Crystal record: Ga4TeSeS2 (Cm)

The starting structure is that of GaSe (R3m), with 1/2 of the Se replaced by S and 1/4 of the Se replaced by Te in one ordered arrangement.

Method
The geometry is from r2SCAN+D3(BJ) (VASP, 450 eV cutoff) under symmetry constraints. Single-point runs followed with the hybrid HSE06@PBE (GPAW).

Computing times, on virtual CPUs of a shared Intel Xeon server
Method | k-points | One run
r2SCAN+D3(BJ) (VASP) | 7×4×7 | not given
r2SCAN+D3(BJ) (GPAW) | 7×4×7 | 2.6 min on 8 CPUs
MS2 (GPAW) | 7×4×7 | 7.4 min on 2 CPUs
HSE06@PBE (GPAW) | 4×2×4 | 2.4 min on 2 CPUs
One run is the wall time to compute the 8-atom cell from scratch, at fixed geometry with those k-points, plus any analysis of its bands, orbitals and charges, which differs between methods.

Spin-orbit coupling is left out of the properties listed below, though the crystal holds Te. The formation energy's elemental references include the S8 molecule.

Structure
The crystal is monoclinic (Cm). Its primitive cell in JSON:
{"lattice_angstrom": [[0.0, 3.7559, 0.0], [-0.7961, 0.0, 6.4332], [8.0904, -1.8779, -0.0648]], "species": ["S", "S", "Ga", "Ga", "Ga", "Ga", "Se", "Te"], "fractional": [[0.8585, 0.6201, 0.717], [0.3567, 0.1206, 0.7134], [0.9194, 0.9755, 0.8389], [0.571, 0.5178, 0.142], [0.42, 0.4731, 0.84], [0.0711, 0.0282, 0.1423], [0.6431, 0.2133, 0.2862], [0.1581, 0.7174, 0.3162]]}

Stability
At 0 K, the machine-learned potential MACE-MPA-0+D3(BJ) finds no imaginary vibration in a supercell of 32 atoms.

Properties
Property | Method and value
Band gap (eV) | r2SCAN+D3(BJ) gives 1.41, HSE06@PBE gives 1.70
Formation energy (eV/atom) | r2SCAN+D3(BJ) gives −0.639
Volume per atom (Å³) | r2SCAN+D3(BJ) gives 24.41

In r2SCAN+D3(BJ) the gap is direct; the conduction edge is mainly Ga s and S s. Rev-vdW-DF2 in the program VASP disagrees on the band gap, giving 0.78 eV. LDA in the program GPAW disagrees on the band gap, giving 0.86 eV. Local-orbital rev-vdW-DF2 in the program CP2K has no result, as it failed a test of convergence.